Relaxed structures: GeSb2Te4

In GeSb2Te4, one Sb atom in 8 was replaced by Si or Sn. All runs used one cell of 28 atoms, in which the atoms and the lattice relaxed.

GeSb2Te4 (R-3m), relaxed in PBEsol (VASP):
{"group": "R-3m", "cell": {"a": 4.252, "c": 38.717}, "sites": [["Ge", "3a", 0, 0, 0], ["Sb", "6c", 0, 0, 0.1416], ["Te", "6c", 0, 0, 0.2918], ["Te", "6c", 0, 0, 0.4297]]}

Si substituting for Sb in GeSb2Te4 (R-3m), 1 in 8, relaxed in PBEsol (VASP):
{"group": "R3m", "cell": {"a": 8.384, "c": 39.241}, "sites": [["Ge", "3a", 0, 0, 0.9964], ["Ge", "9b", 0.1686, 0.3373, 0.3352], ["Sb", "3a", 0, 0, 0.8591], ["Sb", "9b", 0.0036, 0.5018, 0.1425], ["Sb", "9b", 0.0177, 0.5088, 0.8574], ["Si", "3a", 0, 0, 0.1394], ["Te", "3a", 0, 0, 0.2905], ["Te", "3a", 0, 0, 0.4287], ["Te", "3a", 0, 0, 0.5634], ["Te", "3a", 0, 0, 0.7078], ["Te", "9b", 0.003, 0.5015, 0.7068], ["Te", "9b", 0.0042, 0.5021, 0.2899], ["Te", "9b", 0.1669, 0.3338, 0.9055], ["Te", "9b", 0.1768, 0.3535, 0.7675]]}

Sn substituting for Sb in GeSb2Te4 (R-3m), 1 in 8, relaxed in PBEsol (VASP):
{"group": "R3m", "cell": {"a": 8.447, "c": 39.347}, "sites": [["Ge", "3a", 0, 0, 0.0012], ["Ge", "9b", 0.0013, 0.5007, 0.9994], ["Sb", "3a", 0, 0, 0.1406], ["Sb", "9b", 0.1671, 0.3342, 0.1917], ["Sb", "9b", 0.1684, 0.3368, 0.4737], ["Sn", "3a", 0, 0, 0.8589], ["Te", "3a", 0, 0, 0.2954], ["Te", "3a", 0, 0, 0.4311], ["Te", "3a", 0, 0, 0.5706], ["Te", "3a", 0, 0, 0.7101], ["Te", "9b", 0.001, 0.5005, 0.5687], ["Te", "9b", 0.1668, 0.3335, 0.0427], ["Te", "9b", 0.1669, 0.3337, 0.7615], ["Te", "9b", 0.1669, 0.3339, 0.6264]]}
